Relaxed structures: PuIn3

Biaxial strain was applied to PuIn3 in the (001) plane. Positive strain is tensile. The atoms and the rest of the lattice relaxed, so that the only stress is the imposed one.

PuIn3 (P4/mmm), +0.8% biaxial strain in the (001) plane, spin-polarized, not the ground state, relaxed in PBEsol:
{"group": "P4/mmm", "cell": {"a": 4.61, "c": 4.555}, "sites": [["In", "1c", 0.5, 0.5, 0], ["In", "2e", 0, 0.5, 0.5], ["Pu", "1a", 0, 0, 0]]}

PuIn3 (P4/mmm), +1.6% biaxial strain in the (001) plane, spin-polarized, not the ground state, relaxed in PBEsol:
{"group": "P4/mmm", "cell": {"a": 4.647, "c": 4.52}, "sites": [["In", "1c", 0.5, 0.5, 0], ["In", "2e", 0, 0.5, 0.5], ["Pu", "1a", 0, 0, 0]]}

PuIn3 (P4/mmm), +2.4% biaxial strain in the (001) plane, spin-polarized, not the ground state, relaxed in PBEsol:
{"group": "P4/mmm", "cell": {"a": 4.684, "c": 4.485}, "sites": [["In", "1c", 0.5, 0.5, 0], ["In", "2e", 0, 0.5, 0.5], ["Pu", "1a", 0, 0, 0]]}

PuIn3 (P4/mmm), +2.4% biaxial strain in the (001) plane, other dimensions held, spin-polarized, not the ground state, relaxed in PBEsol:
{"group": "P4/mmm", "cell": {"a": 4.684, "c": 4.588}, "sites": [["In", "1c", 0.5, 0.5, 0], ["In", "2e", 0, 0.5, 0.5], ["Pu", "1a", 0, 0, 0]]}
